Relaxed structures: Nb2Se

In Nb2Se, a fraction x of the Se atoms was replaced by S. Every composition used one cell of 12 atoms with 4 of these sites, and the atoms and the lattice relaxed.

Nb8Se3S (I4mm), relaxed in rVV10:
{"group": "I4mm", "cell": {"a": 4.823, "c": 20.035}, "sites": [["Nb", "2a", 0, 0, 0.1291], ["Nb", "2a", 0, 0, 0.2893], ["Nb", "2a", 0, 0, 0.6292], ["Nb", "2a", 0, 0, 0.7878], ["Nb", "4b", 0, 0.5, 0.2126], ["Nb", "4b", 0, 0.5, 0.3738], ["S", "2a", 0, 0, 0.9209], ["Se", "2a", 0, 0, 0.4351], ["Se", "4b", 0, 0.5, 0.0679]]}

Nb8Se3S (I4mm), relaxed in HSE06+D3(BJ):
{"group": "I4mm", "cell": {"a": 4.693, "c": 18.403}, "sites": [["Nb", "2a", 0, 0, 0.1186], ["Nb", "2a", 0, 0, 0.2923], ["Nb", "2a", 0, 0, 0.6193], ["Nb", "2a", 0, 0, 0.7917], ["Nb", "4b", 0, 0.5, 0.2095], ["Nb", "4b", 0, 0.5, 0.3845], ["S", "2a", 0, 0, 0.9322], ["Se", "2a", 0, 0, 0.4426], ["Se", "4b", 0, 0.5, 0.0577]]}

Nb4SeS (Imma), relaxed in rVV10:
{"group": "Imma", "cell": {"a": 4.795, "b": 4.805, "c": 19.874}, "sites": [["Nb", "4e", 0, 0.25, 0.1258], ["Nb", "4e", 0, 0.25, 0.2877], ["Nb", "4e", 0, 0.25, 0.6258], ["Nb", "4e", 0, 0.25, 0.7891], ["S", "4e", 0, 0.25, 0.4224], ["Se", "4e", 0, 0.25, 0.9369]]}

Nb4SeS (Imma), relaxed in HSE06+D3(BJ):
{"group": "Imma", "cell": {"a": 4.668, "b": 4.673, "c": 18.228}, "sites": [["Nb", "4e", 0, 0.25, 0.1146], ["Nb", "4e", 0, 0.25, 0.2921], ["Nb", "4e", 0, 0.25, 0.6152], ["Nb", "4e", 0, 0.25, 0.7917], ["S", "4e", 0, 0.25, 0.935], ["Se", "4e", 0, 0.25, 0.4454]]}

Nb8SeS3 (I4mm), relaxed in rVV10:
{"group": "I4mm", "cell": {"a": 4.784, "c": 19.374}, "sites": [["Nb", "2a", 0, 0, 0.2107], ["Nb", "2a", 0, 0, 0.3805], ["Nb", "2a", 0, 0, 0.7117], ["Nb", "2a", 0, 0, 0.8804], ["Nb", "4b", 0, 0.5, 0.1232], ["Nb", "4b", 0, 0.5, 0.2903], ["S", "2a", 0, 0, 0.5727], ["S", "4b", 0, 0.5, 0.4292], ["Se", "2a", 0, 0, 0.0587]]}

Nb8SeS3 (I4mm), relaxed in HSE06+D3(BJ):
{"group": "I4mm", "cell": {"a": 4.654, "c": 17.957}, "sites": [["Nb", "2a", 0, 0, 0.208], ["Nb", "2a", 0, 0, 0.3905], ["Nb", "2a", 0, 0, 0.7081], ["Nb", "2a", 0, 0, 0.8893], ["Nb", "4b", 0, 0.5, 0.1137], ["Nb", "4b", 0, 0.5, 0.2936], ["S", "2a", 0, 0, 0.5611], ["S", "4b", 0, 0.5, 0.4384], ["Se", "2a", 0, 0, 0.0516]]}

Nb2S (P4/nmm), relaxed in rVV10:
{"group": "P4/nmm", "origin": 2, "cell": {"a": 3.371, "c": 9.447}, "sites": [["Nb", "2c", 0.25, 0.25, 0.2663], ["Nb", "2c", 0.25, 0.25, 0.9184], ["S", "2c", 0.25, 0.25, 0.6318]]}
